Relaxed structures: BaTiO3

Superlattices of BaTiO3 and BaZrO3 were built with (001) interfaces. Each has n planes of Ti and then n of Zr, and n was varied. Each stands free: its atoms and lattice relaxed, so the two kinds of layer share one in-plane lattice. The two pure crystals are given unstrained, in the same structure.

Ba2ZrTiO6 (P4/mmm), 1 + 1 superlattice, unstable to distortion according to a learned potential, relaxed in r2SCAN:
{"group": "P4/mmm", "cell": {"a": 4.118, "c": 8.166}, "sites": [["Ba", "2h", 0.5, 0.5, 0.2608], ["O", "2e", 0, 0.5, 0.5], ["O", "2f", 0, 0.5, 0], ["O", "2g", 0, 0, 0.2622], ["Ti", "1b", 0, 0, 0.5], ["Zr", "1a", 0, 0, 0]]}

Ba2ZrTiO6 (P4/mmm), 2 + 2 superlattice, unstable to distortion according to a learned potential, relaxed in r2SCAN:
{"group": "P4/mmm", "cell": {"a": 4.118, "c": 16.335}, "sites": [["Ba", "1c", 0.5, 0.5, 0], ["Ba", "1d", 0.5, 0.5, 0.5], ["Ba", "2h", 0.5, 0.5, 0.261], ["O", "1a", 0, 0, 0], ["O", "1b", 0, 0, 0.5], ["O", "2g", 0, 0, 0.2614], ["O", "4i", 0, 0.5, 0.1295], ["O", "4i", 0, 0.5, 0.3795], ["Ti", "2g", 0, 0, 0.3796], ["Zr", "2g", 0, 0, 0.1297]]}

Ba2ZrTiO6 (P4/mmm), 2 + 2 superlattice, unstable to distortion according to a learned potential, relaxed in PBEsol:
{"group": "P4/mmm", "cell": {"a": 4.094, "c": 16.239}, "sites": [["Ba", "1c", 0.5, 0.5, 0], ["Ba", "1d", 0.5, 0.5, 0.5], ["Ba", "2h", 0.5, 0.5, 0.261], ["O", "1a", 0, 0, 0], ["O", "1b", 0, 0, 0.5], ["O", "2g", 0, 0, 0.2612], ["O", "4i", 0, 0.5, 0.1295], ["O", "4i", 0, 0.5, 0.3795], ["Ti", "2g", 0, 0, 0.3796], ["Zr", "2g", 0, 0, 0.1296]]}
